Relaxed structures: Co4GaGe3

Hydrostatic pressure was applied to Co4GaGe3. The atoms and the lattice relaxed at each pressure.

Co4GaGe3 (Pmc21), at 1.5 GPa, relaxed in PBE (VASP):
{"group": "Pmc2_1", "cell": {"a": 3.787, "b": 11.201, "c": 4.964}, "sites": [["Co", "2a", 0, 0.2992, 0.864], ["Co", "2a", 0, 0.4991, 0.6171], ["Co", "2b", 0.5, 0, 0.3799], ["Co", "2b", 0.5, 0.205, 0.1419], ["Ga", "2b", 0.5, 0.1853, 0.6365], ["Ge", "2a", 0, 0.0727, 0.1161], ["Ge", "2a", 0, 0.3134, 0.3642], ["Ge", "2b", 0.5, 0.4264, 0.8803]]}

Co4GaGe3 (Pmc21), at 3 GPa, relaxed in PBE (VASP):
{"group": "Pmc2_1", "cell": {"a": 3.78, "b": 11.135, "c": 4.954}, "sites": [["Co", "2a", 0, 0.2983, 0.8638], ["Co", "2a", 0, 0.4993, 0.6186], ["Co", "2b", 0.5, 0, 0.8787], ["Co", "2b", 0.5, 0.2058, 0.1417], ["Ga", "2b", 0.5, 0.1856, 0.6357], ["Ge", "2a", 0, 0.0727, 0.1146], ["Ge", "2a", 0, 0.3132, 0.3652], ["Ge", "2b", 0.5, 0.4263, 0.8817]]}

Co4GaGe3 (Pmc21), at 4.5 GPa, relaxed in PBE (VASP):
{"group": "Pmc2_1", "cell": {"a": 3.774, "b": 11.075, "c": 4.944}, "sites": [["Co", "2a", 0, 0.2976, 0.8637], ["Co", "2a", 0, 0.4995, 0.6199], ["Co", "2b", 0.5, 0, 0.8776], ["Co", "2b", 0.5, 0.2064, 0.1416], ["Ga", "2b", 0.5, 0.1858, 0.635], ["Ge", "2a", 0, 0.0726, 0.1135], ["Ge", "2a", 0, 0.3129, 0.366], ["Ge", "2b", 0.5, 0.4263, 0.8828]]}

Co4GaGe3 (Pmc21), at 6 GPa, relaxed in PBE (VASP):
{"group": "Pmc2_1", "cell": {"a": 3.767, "b": 11.02, "c": 4.935}, "sites": [["Co", "2a", 0, 0.297, 0.8635], ["Co", "2a", 0, 0.4997, 0.621], ["Co", "2b", 0.5, 0, 0.8767], ["Co", "2b", 0.5, 0.2069, 0.1415], ["Ga", "2b", 0.5, 0.1861, 0.6345], ["Ge", "2a", 0, 0.0726, 0.1125], ["Ge", "2a", 0, 0.3126, 0.3667], ["Ge", "2b", 0.5, 0.4263, 0.8836]]}
